Relaxed structures: Sn2GeSi4

Biaxial strain was applied to Sn2GeSi4 in the (0001) plane. Positive strain is tensile. The atoms and the rest of the lattice relaxed, so that the only stress is the imposed one.

Sn2GeSi4 (R3m), -0.5% biaxial strain in the (0001) plane, relaxed in PBE (VASP):
{"group": "R3m", "cell": {"a": 4.082, "c": 71.914}, "sites": [["Ge", "3a", 0, 0, 0.2089], ["Ge", "3a", 0, 0, 0.465], ["Si", "3a", 0, 0, 0.0381], ["Si", "3a", 0, 0, 0.1753], ["Si", "3a", 0, 0, 0.362], ["Si", "3a", 0, 0, 0.4988], ["Si", "3a", 0, 0, 0.6028], ["Si", "3a", 0, 0, 0.755], ["Si", "3a", 0, 0, 0.7877], ["Si", "3a", 0, 0, 0.9267], ["Sn", "3a", 0, 0, 0.0747], ["Sn", "3a", 0, 0, 0.3256], ["Sn", "3a", 0, 0, 0.6392], ["Sn", "3a", 0, 0, 0.8902]]}

Sn2GeSi4 (R3m), +0.5% biaxial strain in the (0001) plane, relaxed in PBE (VASP):
{"group": "R3m", "cell": {"a": 4.123, "c": 71.586}, "sites": [["Ge", "3a", 0, 0, 0.5351], ["Ge", "3a", 0, 0, 0.791], ["Si", "3a", 0, 0, 0.0732], ["Si", "3a", 0, 0, 0.2123], ["Si", "3a", 0, 0, 0.2452], ["Si", "3a", 0, 0, 0.3972], ["Si", "3a", 0, 0, 0.5011], ["Si", "3a", 0, 0, 0.6379], ["Si", "3a", 0, 0, 0.8247], ["Si", "3a", 0, 0, 0.962], ["Sn", "3a", 0, 0, 0.1099], ["Sn", "3a", 0, 0, 0.3606], ["Sn", "3a", 0, 0, 0.6745], ["Sn", "3a", 0, 0, 0.9252]]}

Sn2GeSi4 (R3m), +1% biaxial strain in the (0001) plane, relaxed in PBE (VASP):
{"group": "R3m", "cell": {"a": 4.143, "c": 71.446}, "sites": [["Ge", "3a", 0, 0, 0.5352], ["Ge", "3a", 0, 0, 0.7909], ["Si", "3a", 0, 0, 0.0732], ["Si", "3a", 0, 0, 0.2123], ["Si", "3a", 0, 0, 0.2453], ["Si", "3a", 0, 0, 0.3972], ["Si", "3a", 0, 0, 0.5011], ["Si", "3a", 0, 0, 0.638], ["Si", "3a", 0, 0, 0.8247], ["Si", "3a", 0, 0, 0.962], ["Sn", "3a", 0, 0, 0.11], ["Sn", "3a", 0, 0, 0.3605], ["Sn", "3a", 0, 0, 0.6746], ["Sn", "3a", 0, 0, 0.9251]]}

Sn2GeSi4 (R3m), +1% biaxial strain in the (0001) plane, other dimensions held, relaxed in PBE (VASP):
{"group": "R3m", "cell": {"a": 4.143, "c": 71.73}, "sites": [["Ge", "3a", 0, 0, 0.5351], ["Ge", "3a", 0, 0, 0.7909], ["Si", "3a", 0, 0, 0.0732], ["Si", "3a", 0, 0, 0.2123], ["Si", "3a", 0, 0, 0.2452], ["Si", "3a", 0, 0, 0.3972], ["Si", "3a", 0, 0, 0.5011], ["Si", "3a", 0, 0, 0.638], ["Si", "3a", 0, 0, 0.8247], ["Si", "3a", 0, 0, 0.9619], ["Sn", "3a", 0, 0, 0.11], ["Sn", "3a", 0, 0, 0.3606], ["Sn", "3a", 0, 0, 0.6746], ["Sn", "3a", 0, 0, 0.9251]]}
